Relaxed structures: Na2NiO2

The crystal structure of Na2NiO2 was changed from P-3m1 to Cmc21, Immm or P21/m. The composition was held, and the atoms and the lattice relaxed within each structure's symmetry.

Na2NiO2 (Cmc21), relaxed in PBEsol (VASP):
{"group": "Cmc2_1", "cell": {"a": 2.812, "b": 10.013, "c": 8.326}, "sites": [["Na", "4a", 0, 0.1498, 0.1694], ["Na", "4a", 0, 0.3967, 0.3471], ["Ni", "4a", 0, 0.1219, 0.5017], ["O", "4a", 0, 0.2805, 0.9078], ["O", "4a", 0, 0.4779, 0.0888]]}

Na2NiO2 (P21/m), relaxed in PBEsol (VASP):
{"group": "P2_1/m", "cell": {"a": 5.417, "b": 2.8, "c": 8.249, "beta": 105.76}, "sites": [["Na", "2e", 0.2476, 0.25, 0.8932], ["Na", "2e", 0.2497, 0.75, 0.5622], ["Ni", "2e", 0.2745, 0.75, 0.2444], ["O", "2e", 0.0948, 0.25, 0.3166], ["O", "2e", 0.4528, 0.25, 0.1788]]}
